MgPd2Ga (Cmcm)

The starting structure is a calculated one from the Alexandria database (agm005610051).

We optimised the atoms and lattice with plane-wave r2SCAN, keeping the symmetry. For comparison we relaxed it with the hybrid HSE06 and PBEsol.

Computing times, on virtual CPUs of a shared AMD EPYC server
Method | k-points | One run
r2SCAN | 8×8×9 | 1.7 min on 1 CPU
PBEsol | 8×8×9 | 67 s on 1 CPU
r2SCAN+SOC | 8×8×9 | 2.3 min on 2 CPUs
HSE06 | 7×7×7 | 58 s on 8 CPUs
HSEsol | 7×7×7 | 64 s on 6 CPUs
One run is the wall time to compute the 8-atom cell from scratch, at fixed geometry with those k-points, plus any analysis of its bands, orbitals and charges, which differs between methods.

The resistivity is only the part that phonons cause in a perfect, ordered crystal, by the Boltzmann equation with harmonic phonons and no thermal expansion. In tests, half of 74 compounds measured 1.1 to 2 times r2SCAN's value, or 1.2 to 2.1 times PBEsol's, in part from their defects. A quarter measured more, carbides often several times as much, and a few about a third less than was computed. The mean over directions is the inverse of the mean conductivity, and is near a polycrystal's value. HSE06 tends to make a metal's bands too wide and its moments too large, so a GGA is often nearer to measurement. The density of states is a broadened average over interpolated bands, and can be 20% or more from the value at the Fermi level itself.

The crystal is orthorhombic (Cmcm). Its primitive cell in extended XYZ format, in Å:
8
Lattice="3.0777 -4.4135 0 3.0777 4.4135 0 0 0 4.4037" pbc="T T T"
Mg 3.078 -3.304 3.303
Mg 3.078 3.304 1.101
Ga 3.078 1.217 3.303
Ga 3.078 -1.217 1.101
Pd 4.54 -1.05 3.303
Pd 1.615 1.05 1.101
Pd 4.54 1.05 1.101
Pd 1.615 -1.05 3.303

Formation energy (eV/atom): r2SCAN gives −0.707, HSE06 gives −0.857, PBEsol gives −0.709
Volume per atom (Å³): r2SCAN gives 14.95, HSE06 gives 15.07, PBEsol gives 14.77
Resistivity from phonons at 300 K (mean over directions), in μΩ cm: r2SCAN gives 11.7, PBEsol gives 11.8
Bulk modulus (GPa): PBEsol gives 133
Density of states at E_F (states/eV per atom): r2SCAN gives 0.37, HSE06 gives 0.32, PBEsol gives 0.39
Shear modulus (GPa): PBEsol gives 35

It has no band gap in r2SCAN. It has none in HSE06 or HSEsol either.

At 0 K, r2SCAN finds no imaginary vibration in a supercell of 96 atoms.